Relaxed structures: TaW

The outermost plane of Ta on both faces of a (010) film of TaW was replaced by Al, Ti or Nb. The film has 8 atoms in its cell. They relaxed, at the in-plane lattice that an earlier step gave it.

A (010) film of TaW, about 9 Å thick ({110} on the underlying cubic axes), relaxed in PBE (VASP):
8
Lattice="4.5387 0 0 0 3.2378 0 0 0 19.9424" pbc="T T F"
Ta 2.269 0 6.485
W 0 1.619 6.66
W 0 0 8.816
Ta 2.269 1.619 8.798
Ta 2.269 0 11.144
W 0 1.619 11.126
W 0 0 13.282
Ta 2.269 1.619 13.458

A (010) film of TaW, about 9 Å thick ({110} on the underlying cubic axes), with Al for the outermost Ta, relaxed in PBE (VASP):
8
Lattice="4.5387 0 0 0 3.2378 0 0 0 19.9751" pbc="T T F"
Al 2.269 0 6.435
W 0 1.619 6.766
W 0 0 8.786
Ta 2.269 1.619 8.819
Ta 2.269 0 11.157
W 0 1.619 11.189
W 0 0 13.209
Al 2.269 1.619 13.54

A (010) film of TaW, about 9 Å thick ({110} on the underlying cubic axes), with Ti for the outermost Ta, relaxed in PBE (VASP):
8
Lattice="4.5387 0 0 0 3.2378 0 0 0 19.9751" pbc="T T F"
Ti 2.269 0 6.571
W 0 1.619 6.735
W 0 0 8.824
Ta 2.269 1.619 8.817
Ta 2.269 0 11.158
W 0 1.619 11.151
W 0 0 13.24
Ti 2.269 1.619 13.404

A (010) film of TaW, about 9 Å thick ({110} on the underlying cubic axes), with Nb for the outermost Ta, relaxed in PBE (VASP):
8
Lattice="4.5387 0 0 0 3.2378 0 0 0 19.9751" pbc="T T F"
Nb 2.269 0 6.49
W 0 1.619 6.693
W 0 0 8.838
Ta 2.269 1.619 8.81
W 0 1.619 11.137
Ta 2.269 0 11.165
W 0 0 13.283
Nb 2.269 1.619 13.485
